Relaxed structures: Ni3InN

In Ni3InN, one In atom in 8 was replaced by Zn or Cd. All runs used one cell of 40 atoms, in which the atoms and the lattice relaxed.

Ni3InN (Pm-3m), relaxed in optPBE-vdW (VASP):
{"group": "Pm-3m", "cell": {"a": 3.893}, "sites": [["In", "1a", 0, 0, 0], ["N", "1b", 0.5, 0.5, 0.5], ["Ni", "3c", 0, 0.5, 0.5]]}

Ni3InN (Pm-3m), relaxed in HSE12 (our DFT code):
{"group": "Pm-3m", "cell": {"a": 3.822}, "sites": [["In", "1a", 0, 0, 0], ["N", "1b", 0.5, 0.5, 0.5], ["Ni", "3c", 0, 0.5, 0.5]]}

Zn substituting for In in Ni3InN (Pm-3m), 1 in 8, relaxed in r2SCAN (our DFT code):
{"group": "Pm-3m", "cell": {"a": 7.647}, "sites": [["In", "1b", 0.5, 0.5, 0.5], ["In", "3c", 0, 0.5, 0.5], ["In", "3d", 0, 0, 0.5], ["N", "8g", 0.249, 0.249, 0.249], ["Ni", "12i", 0, 0.2463, 0.2463], ["Ni", "12j", 0.25, 0.25, 0.5], ["Zn", "1a", 0, 0, 0]]}

Zn substituting for In in Ni3InN (Pm-3m), 1 in 8, relaxed in PBEsol (our DFT code):
{"group": "Pm-3m", "cell": {"a": 7.612}, "sites": [["In", "1b", 0.5, 0.5, 0.5], ["In", "3c", 0, 0.5, 0.5], ["In", "3d", 0, 0, 0.5], ["N", "8g", 0.249, 0.249, 0.249], ["Ni", "12i", 0, 0.246, 0.246], ["Ni", "12j", 0.2502, 0.2502, 0.5], ["Zn", "1a", 0, 0, 0]]}

Zn substituting for In in Ni3InN (Pm-3m), 1 in 8, relaxed in optPBE-vdW (VASP):
{"group": "Pm-3m", "cell": {"a": 7.76}, "sites": [["In", "1b", 0.5, 0.5, 0.5], ["In", "3c", 0, 0.5, 0.5], ["In", "3d", 0, 0, 0.5], ["N", "8g", 0.249, 0.249, 0.249], ["Ni", "12i", 0, 0.2463, 0.2463], ["Ni", "12j", 0.25, 0.25, 0.5], ["Zn", "1a", 0, 0, 0]]}

Zn substituting for In in Ni3InN (Pm-3m), 1 in 8, relaxed in r2SCAN+SOC (our DFT code):
{"group": "Pm-3m", "cell": {"a": 7.646}, "sites": [["In", "1b", 0.5, 0.5, 0.5], ["In", "3c", 0, 0.5, 0.5], ["In", "3d", 0, 0, 0.5], ["N", "8g", 0.2489, 0.2489, 0.2489], ["Ni", "12i", 0, 0.2462, 0.2462], ["Ni", "12j", 0.2501, 0.2501, 0.5], ["Zn", "1a", 0, 0, 0]]}

Zn substituting for In in Ni3InN (Pm-3m), 1 in 8, relaxed in HSE06 (our DFT code):
{"group": "Pm-3m", "cell": {"a": 7.633}, "sites": [["In", "1b", 0.5, 0.5, 0.5], ["In", "3c", 0, 0.5, 0.5], ["In", "3d", 0, 0, 0.5], ["N", "8g", 0.249, 0.249, 0.249], ["Ni", "12i", 0, 0.2477, 0.2477], ["Ni", "12j", 0.25, 0.25, 0.5], ["Zn", "1a", 0, 0, 0]]}

Zn substituting for In in Ni3InN (Pm-3m), 1 in 8, relaxed in HSE12 (our DFT code):
{"group": "Pm-3m", "cell": {"a": 7.62}, "sites": [["In", "1b", 0.5, 0.5, 0.5], ["In", "3c", 0, 0.5, 0.5], ["In", "3d", 0, 0, 0.5], ["N", "8g", 0.249, 0.249, 0.249], ["Ni", "12i", 0, 0.2478, 0.2478], ["Ni", "12j", 0.2498, 0.2498, 0.5], ["Zn", "1a", 0, 0, 0]]}

Cd substituting for In in Ni3InN (Pm-3m), 1 in 8, relaxed in r2SCAN (our DFT code):
{"group": "Pm-3m", "cell": {"a": 7.669}, "sites": [["Cd", "1a", 0, 0, 0], ["In", "1b", 0.5, 0.5, 0.5], ["In", "3c", 0, 0.5, 0.5], ["In", "3d", 0, 0, 0.5], ["N", "8g", 0.2492, 0.2492, 0.2492], ["Ni", "12i", 0, 0.2519, 0.2519], ["Ni", "12j", 0.2502, 0.2502, 0.5]]}

Cd substituting for In in Ni3InN (Pm-3m), 1 in 8, relaxed in PBEsol (our DFT code):
{"group": "Pm-3m", "cell": {"a": 7.633}, "sites": [["Cd", "1a", 0, 0, 0], ["In", "1b", 0.5, 0.5, 0.5], ["In", "3c", 0, 0.5, 0.5], ["In", "3d", 0, 0, 0.5], ["N", "8g", 0.2492, 0.2492, 0.2492], ["Ni", "12i", 0, 0.2518, 0.2518], ["Ni", "12j", 0.2501, 0.2501, 0.5]]}

Cd substituting for In in Ni3InN (Pm-3m), 1 in 8, relaxed in optPBE-vdW (VASP):
{"group": "Pm-3m", "cell": {"a": 7.781}, "sites": [["Cd", "1a", 0, 0, 0], ["In", "1b", 0.5, 0.5, 0.5], ["In", "3c", 0, 0.5, 0.5], ["In", "3d", 0, 0, 0.5], ["N", "8g", 0.2492, 0.2492, 0.2492], ["Ni", "12i", 0, 0.252, 0.252], ["Ni", "12j", 0.2501, 0.2501, 0.5]]}

Cd substituting for In in Ni3InN (Pm-3m), 1 in 8, relaxed in r2SCAN+SOC (our DFT code):
{"group": "Pm-3m", "cell": {"a": 7.668}, "sites": [["Cd", "1a", 0, 0, 0], ["In", "1b", 0.5, 0.5, 0.5], ["In", "3c", 0, 0.5, 0.5], ["In", "3d", 0, 0, 0.5], ["N", "8g", 0.2492, 0.2492, 0.2492], ["Ni", "12i", 0, 0.2519, 0.2519], ["Ni", "12j", 0.2501, 0.2501, 0.5]]}

Cd substituting for In in Ni3InN (Pm-3m), 1 in 8, relaxed in HSE06 (our DFT code):
{"group": "Pm-3m", "cell": {"a": 7.653}, "sites": [["Cd", "1a", 0, 0, 0], ["In", "1b", 0.5, 0.5, 0.5], ["In", "3c", 0, 0.5, 0.5], ["In", "3d", 0, 0, 0.5], ["N", "8g", 0.2494, 0.2494, 0.2494], ["Ni", "12i", 0, 0.2516, 0.2516], ["Ni", "12j", 0.2503, 0.2503, 0.5]]}

Cd substituting for In in Ni3InN (Pm-3m), 1 in 8, relaxed in HSE12 (our DFT code):
{"group": "Pm-3m", "cell": {"a": 7.639}, "sites": [["Cd", "1a", 0, 0, 0], ["In", "1b", 0.5, 0.5, 0.5], ["In", "3c", 0, 0.5, 0.5], ["In", "3d", 0, 0, 0.5], ["N", "8g", 0.2494, 0.2494, 0.2494], ["Ni", "12i", 0, 0.2517, 0.2517], ["Ni", "12j", 0.2502, 0.2502, 0.5]]}
